Relaxed structures: ScPb2TaO6

In ScPb2TaO6, every Pb atom was replaced by Sn or Ba. Each began in the structure of ScPb2TaO6, and the atoms and the lattice relaxed within its symmetry.

ScPb2TaO6 (Pmm2), relaxed in PBE (VASP):
{"group": "Pmm2", "cell": {"a": 4.046, "b": 8.197, "c": 4.28}, "sites": [["O", "1a", 0, 0, 0.51], ["O", "1b", 0, 0.5, 0.4932], ["O", "1c", 0.5, 0, 0.9687], ["O", "1d", 0.5, 0.5, 0.9969], ["O", "2h", 0.5, 0.262, 0.5096], ["Pb", "2g", 0, 0.2222, 0.8818], ["Sc", "1c", 0.5, 0, 0.4376], ["Ta", "1d", 0.5, 0.5, 0.4305]]}

ScPb2TaO6 (Pmm2), relaxed in LAK (VASP):
{"group": "Pmm2", "cell": {"a": 4.054, "b": 8.19, "c": 4.307}, "sites": [["O", "1a", 0, 0, 0.5107], ["O", "1b", 0, 0.5, 0.4947], ["O", "1c", 0.5, 0, 0.9666], ["O", "1d", 0.5, 0.5, 0.0008], ["O", "2h", 0.5, 0.2627, 0.51], ["Pb", "2g", 0, 0.2229, 0.8813], ["Sc", "1c", 0.5, 0, 0.4361], ["Ta", "1d", 0.5, 0.5, 0.428]]}

ScSn2TaO6 (Pmm2), unstable to distortion according to a learned potential, relaxed in PBE (VASP):
{"group": "Pmm2", "cell": {"a": 3.942, "b": 8.022, "c": 4.563}, "sites": [["O", "1a", 0, 0, 0.5365], ["O", "1b", 0, 0.5, 0.5106], ["O", "1c", 0.5, 0, 0.9761], ["O", "1d", 0.5, 0.5, 0.0236], ["O", "2h", 0.5, 0.2591, 0.5292], ["Sc", "1c", 0.5, 0, 0.4046], ["Sn", "2g", 0, 0.2186, 0.8447], ["Ta", "1d", 0.5, 0.5, 0.4203]]}

ScBa2TaO6 (Pmm2), relaxed in LAK (VASP):
{"group": "Pmm2", "cell": {"a": 4.137, "b": 8.369, "c": 4.188}, "sites": [["Ba", "2g", 0, 0.2295, 0.9548], ["O", "1a", 0, 0, 0.4621], ["O", "1b", 0, 0.5, 0.4633], ["O", "1c", 0.5, 0, 0.9646], ["O", "1d", 0.5, 0.5, 0.9758], ["O", "2h", 0.5, 0.2671, 0.4729], ["Sc", "1c", 0.5, 0, 0.4645], ["Ta", "1d", 0.5, 0.5, 0.4339]]}

ScSn2TaO6 (Pmm2), held on the lattice of ScPb2TaO6, relaxed in PBE (VASP):
{"group": "Pmm2", "cell": {"a": 4.046, "b": 8.197, "c": 4.28}, "sites": [["O", "1a", 0, 0, 0.526], ["O", "1b", 0, 0.5, 0.5076], ["O", "1c", 0.5, 0, 0.9637], ["O", "1d", 0.5, 0.5, 0.0082], ["O", "2h", 0.5, 0.2603, 0.5254], ["Sc", "1c", 0.5, 0, 0.4235], ["Sn", "2g", 0, 0.2183, 0.8518], ["Ta", "1d", 0.5, 0.5, 0.4361]]}
